Cubic Ti4Mn16Al3Ga from first principles

Ti4Mn16Al3Ga was modelled from TiMn4Al (F-43m) by replacing 25% of the Al by Ga in an ordered pattern.

VASP relaxed the cell in r2SCAN, with PBE PAW potentials (Al, Ti_sv, Mn_pv, Ga_d), a 500 eV cutoff, Gaussian smearing of 0.1 eV. That geometry also served for vdW-DF2 (VASP). A copy was also relaxed with PBEsol (VASP) and the machine-learned potential PET-OMat-S.

Computing times, on virtual CPUs of a shared Intel Xeon server
Method | k-points | One run
r2SCAN (VASP) | 5×5×5 | 3.7 min on 12 CPUs
PBEsol (VASP) | 5×5×5 | 4 min on 4 CPUs
vdW-DF2 (VASP) | 5×5×5 | 4.3 min on 4 CPUs
PET-OMat-S | n/a | under 1 s on 1 CPU
One run is the wall time to compute the 24-atom cell from scratch, at fixed geometry with those k-points, plus any analysis of its bands, orbitals and charges, which differs between methods.

The properties listed below are for a state with no moment on Mn. The formation energy's elemental references include antiferromagnetic fcc Mn. vdW-DF2 is the second nonlocal van der Waals functional, made for molecules. The density of states is a broadened average over interpolated bands, and can be 20% or more from the value at the Fermi level itself.

data_Ti4Mn16Al3Ga
_symmetry_space_group_name_H-M 'P-43m'
_symmetry_Int_Tables_number 215
_cell_length_a 6.615
_cell_length_b 6.615
_cell_length_c 6.615
_cell_angle_alpha 90
_cell_angle_beta 90
_cell_angle_gamma 90
loop_
_atom_site_label
_atom_site_fract_x
_atom_site_fract_y
_atom_site_fract_z
Ga1 0 0 0
Al1 0 0.5 0.5
Ti1 0.2494 0.2494 0.7506
Mn1 0.1256 0.1256 0.3746
Mn2 0.3746 0.3746 0.3746

Formation energy (eV/atom): r2SCAN gives 0.059, PBEsol gives −0.271, PET-OMat-S gives −0.259
Volume per atom (Å³): r2SCAN gives 12.06, PBEsol gives 11.91, PET-OMat-S gives 12.36
Bulk modulus (GPa): PET-OMat-S gives 186
Density of states within 0.4 eV of E_F (states/eV per atom): r2SCAN gives 1.15, PBEsol gives 1.24, vdW-DF2 gives 1.27

It has no band gap in r2SCAN, and the states at the Fermi level are mainly Mn d.

At 0 K, PET-OMat-S finds no imaginary vibration at the zone centre. In r2SCAN it is unstable against its elements.